B7N2P2As3 (Cm)

B7N2P2As3 was built from Ga7N2P2As3 (Cm; itself made from GaAs by substitution) by replacing Ga by B.

Method
HSE06: hybrid DFT, gave the structure
r2SCAN: meta-GGA DFT, relaxed for itself
r2SCAN+rVV10: meta-GGA DFT, relaxed for itself

Computing times, on virtual CPUs of a shared Intel Xeon server
Method | k-points | One run
HSE06 | 9×9×3 | 3.5 min on 4 CPUs
r2SCAN | 9×9×3 | 3.1 min on 2 CPUs
r2SCAN+rVV10 | 9×9×3 | 2.4 min on 1 CPU
RS-DDH | 5×5×2 | 2.8 min on 1 CPU
One run is the wall time to compute the 14-atom cell from scratch, at fixed geometry with those k-points, plus any analysis of its bands, orbitals and charges, which differs between methods. One run of RS-DDH leaves out the run for its permittivity.

A machine-learned potential finds that this structure, once disturbed, distorts and gains at least 88 meV per atom. The formation energy's elemental references include orthorhombic P.

Structure
The crystal is monoclinic (Cm). Its primitive cell in POSCAR format:
B7N2P2As3
1.0
5.1149 -1.5608 0.0135
5.1149 1.5608 0.0135
-0.906 0 9.2887
N P B As
2 2 7 3
Direct
0.9543 0.9543 0.6133
0.2506 0.2506 0.7323
0.3966 0.3966 0.3372
0.1094 0.1094 0.1801
0.0134 0.0134 0.9958
0.5716 0.5716 0.2865
0.1254 0.1254 0.5998
0.7264 0.7264 0.8199
0.2887 0.2887 0.1524
0.8734 0.8734 0.4595
0.404 0.404 0.6933
0.538 0.538 0.8711
0.6737 0.6737 0.4813
0.8245 0.8245 0.0273

Stability
At 0 K, PBEsol in a DFT program finds it unstable, with imaginary vibration at the zone centre (down to 51i cm⁻¹).

Properties
Method | Band gap (eV) | Formation energy (eV/atom) | Volume per atom (Å³) | Harmonic-mean electron mass (m_e)
HSE06 | 1.37 | −0.113 | 10.60 | 0.481
r2SCAN | 0.90 | −0.125 | 10.72 | 0.510
r2SCAN+rVV10 | 0.86 | −0.152 | 10.67 | 0.504

In HSE06 the gap is indirect. PBEsol in a DFT program disagrees on the band gap, giving 0.48 eV. The machine-learned potential SevenNet-0 has no result, as it relaxes the crystal to another structure.